Relaxed structures: ScB2

In ScB2, every Sc atom was replaced by Mg, Ti or Y. Each began in the structure of ScB2, and the atoms and the lattice relaxed within its symmetry.

ScB2 (P6/mmm), relaxed in WC (GPAW):
{"group": "P6/mmm", "cell": {"a": 3.126, "c": 3.489}, "sites": [["B", "2d", "1/3", "2/3", 0.5], ["Sc", "1a", 0, 0, 0]]}

ScB2 (P6/mmm), relaxed in LAK (VASP):
{"group": "P6/mmm", "cell": {"a": 3.154, "c": 3.551}, "sites": [["B", "2d", "1/3", "2/3", 0.5], ["Sc", "1a", 0, 0, 0]]}

ScB2 (P6/mmm), relaxed in rev-vdW-DF2 (CP2K):
{"group": "P6/mmm", "cell": {"a": 3.132, "c": 3.509}, "sites": [["B", "2d", "1/3", "2/3", 0.5], ["Sc", "1a", 0, 0, 0]]}

MgB2 (P6/mmm), relaxed in rev-vdW-DF2 (CP2K):
{"group": "P6/mmm", "cell": {"a": 3.082, "c": 3.538}, "sites": [["B", "2d", "1/3", "2/3", 0.5], ["Mg", "1a", 0, 0, 0]]}

YB2 (P6/mmm), relaxed in LAK (VASP):
{"group": "P6/mmm", "cell": {"a": 3.314, "c": 3.886}, "sites": [["B", "2d", "1/3", "2/3", 0.5], ["Y", "1a", 0, 0, 0]]}

YB2 (P6/mmm), held on the lattice of ScB2, relaxed in r2SCAN (VASP):
{"group": "P6/mmm", "cell": {"a": 3.146, "c": 3.535}, "sites": [["B", "2d", "1/3", "2/3", 0.5], ["Y", "1a", 0, 0, 0]]}

YB2 (P6/mmm), held on the lattice of ScB2, relaxed in WC (GPAW):
{"group": "P6/mmm", "cell": {"a": 3.126, "c": 3.489}, "sites": [["B", "2d", "1/3", "2/3", 0.5], ["Y", "1a", 0, 0, 0]]}

YB2 (P6/mmm), held on the lattice of ScB2, relaxed in LAK (VASP):
{"group": "P6/mmm", "cell": {"a": 3.154, "c": 3.551}, "sites": [["B", "2d", "1/3", "2/3", 0.5], ["Y", "1a", 0, 0, 0]]}

YB2 (P6/mmm), held on the lattice of ScB2, relaxed in rev-vdW-DF2 (CP2K):
{"group": "P6/mmm", "cell": {"a": 3.132, "c": 3.508}, "sites": [["B", "2d", "1/3", "2/3", 0.5], ["Y", "1a", 0, 0, 0]]}
